Tetragonal TiCuAl2 from first principles

This crystal was derived from TiAgAl2 (P4mm; itself made from Al by substitution) by replacing Ag by Cu.

Method
r2SCAN: meta-GGA DFT (VASP), gave the structure
PBEsol: plane-wave DFT (Quantum ESPRESSO), relaxed for itself
PET-OMat-S: machine-learned potential, relaxed for itself

Computing times, on virtual CPUs of a shared AMD EPYC server
Method | k-points | One run
r2SCAN (VASP) | 12×12×5 | not given
r2SCAN (GPAW) | 12×12×5 | 1.8 min on 4 CPUs
PBEsol (Quantum ESPRESSO) | 12×12×5 | not given
LAK (VASP) | 12×12×5 | not given
OFR2 (VASP) | 12×12×5 | not given
HSE06 (VASP) | 12×12×6 | not given
PET-OMat-S | n/a | under 1 s on 1 CPU
One run is the wall time to compute the 4-atom cell from scratch, at fixed geometry with those k-points, plus any analysis of its bands, orbitals and charges, which differs between methods. HSE06 (VASP) takes its exact exchange from every second k-point along each axis.

The thermal expansion is from quasi-harmonic theory to first order, for the perfect crystal. Against 74 measured crystals, r2SCAN's mean coefficient was typically 10% off, and one time in ten 30% or more. PBEsol's was no worse, at 9% and 21%. The phonons were computed in supercells, with k-meshes of their own and a smearing of 0.3 eV. The heat capacity is that of harmonic phonons and any free electrons at the static lattice, with the work of expansion. Against 65 measured crystals, the heat capacity in r2SCAN or PBEsol was typically 1.5% off, and one time in ten 5% or more.

Properties
Property | Method and value
Formation energy (eV/atom) | r2SCAN gives −0.215, PBEsol gives −0.201, PET-OMat-S gives −0.208
Volume per atom (Å³) | r2SCAN gives 14.69, PBEsol gives 14.57, PET-OMat-S gives 15.00
Mean linear thermal expansion coefficient at 300 K (10⁻⁶/K) | r2SCAN gives 12.5
Heat capacity at constant pressure at 300 K (J/(K·mol of atoms)) | r2SCAN gives 23.4

It has no band gap in r2SCAN, and the states at the Fermi level are mainly Ti d. It has none in HSE06 either. The force field EAM has no result, as it relaxes the crystal to another structure.

Stability
At 0 K, r2SCAN finds no imaginary vibration at the zone centre.

Structure
The crystal is tetragonal (P4mm). Its primitive cell in extended XYZ format, in Å:
4
Lattice="2.962 0 0 0 2.962 0 0 0 6.6994" pbc="T T T"
Al 0 0 0.039
Al 1.481 1.481 1.864
Ti 1.481 1.481 4.961
Cu 0 0 3.185